Magnetic moments of MnS2O6 (P21/c)

The starting structure is that of TiSe2O6 (P21/c), with Ti replaced by Mn, and Se replaced by S.

VASP relaxed the atoms and the lattice in PBE+U, with PBE PAW potentials (O, S, Mn_pv), a 520 eV cutoff, Gaussian smearing of 0.05 eV, U = 3.9 eV on Mn d and 5×3×4 k-points along the computed cell's own vectors. r2SCAN was run once at that geometry, with no U, from the same starting spins. The spins are collinear and spin–orbit coupling is left out, so no moment has an orbital part. An atom's moment is the part within a sphere round it, so the atoms' moments needn't add up to the cell's. In a test, such moments on V to Ni lay typically 0.2 to 0.4 μB from measured ordered moments. In a test, a search of spin orders like the one below ended with antiparallel spins for three in four known antiferromagnets, and with parallel ones for seven in eight ferromagnets.

Computing times, on virtual CPUs of a shared Intel Xeon server
Method | k-points | Work | Runs | Total CPU time
PBE+U (VASP) | 5×3×4 | 1 cell of 18 atoms, relaxed | 9 | 2.8 h
r2SCAN (VASP) | 5×3×4 | 1 cell of 18 atoms, fixed geometry | 1 | 72 min
A total includes any relaxation, mostly from another method's geometry, and further runs for band edges, spin states, other properties or references, whose cells and meshes can differ.

The PBE+U formation energy is against the pure elements, each relaxed by the same method but with no U on Mn. It includes the fitted corrections of Wang et al. (2021) that the Materials Project uses: −0.687 eV for each O and −1.668 eV for each Mn. In a test on known compounds, such values lay typically 0.05 eV per atom from measured enthalpies, and over 0.18 in one case of ten. It doesn't show whether the crystal is stable against other compounds.

The crystal is monoclinic (P21/c). Its 18-atom cell in JSON:
{"lattice_angstrom": [[5.131, 0.0, -0.1048], [0.0, 9.0111, 0.0], [-2.7272, 0.0, 5.8859]], "species": ["O", "O", "O", "O", "O", "O", "O", "O", "O", "O", "O", "O", "S", "S", "S", "S", "Mn", "Mn"], "fractional": [[0.8476, 0.8507, 0.1932], [0.1524, 0.3507, 0.3068], [0.1524, 0.1493, 0.8068], [0.8476, 0.6493, 0.6932], [0.3122, 0.9564, 0.2301], [0.6878, 0.4564, 0.2699], [0.7365, 0.3144, 0.7332], [0.2635, 0.8144, 0.7668], [0.2635, 0.6856, 0.2668], [0.7365, 0.1856, 0.2332], [0.3122, 0.5436, 0.7301], [0.6878, 0.0436, 0.7699], [0.8303, 0.3374, 0.196], [0.1697, 0.8374, 0.304], [0.1697, 0.6626, 0.804], [0.8303, 0.1626, 0.696], [0.5, 0.5, 0.5], [0.5, 0.0, 0.0]]}

Spin moments in μB, in the same order of atoms:
PBE+U: 0.10 −0.10 0.10 −0.10 0.10 −0.10 0.09 −0.09 0.09 −0.09 −0.10 0.10 −0.16 0.16 −0.16 0.16 4.56 −4.56
r2SCAN: 0.11 −0.11 0.11 −0.11 0.12 −0.12 0.12 −0.12 0.12 −0.12 −0.12 0.12 −0.19 0.19 −0.19 0.19 4.45 −4.46

Net spin moment of the 18-atom cell: PBE+U gives 0.00 μB, r2SCAN gives 0.00 μB
Formation energy: PBE+U gives −1.675 eV/atom
Volume: PBE+U gives 14.98 Å³ per atom

In PBE+U the state given has antiparallel spins that cancel, and a gap at the computed k-points. Its spins started with sizes of 5 μB on Mn. The crystal was first relaxed from a start with parallel spins, and one other pattern of signs was then tried at that geometry. That lay 86 meV per atom of Mn below the first state, so it was relaxed in its turn and is the one given. The first had parallel spins, with a net moment of 9.33 μB for this cell. An order that wasn't tried may lie lower. The relaxation kept the symmetry of the atoms and their starting spins. Any distortions of under 0.02 Å were then averaged out.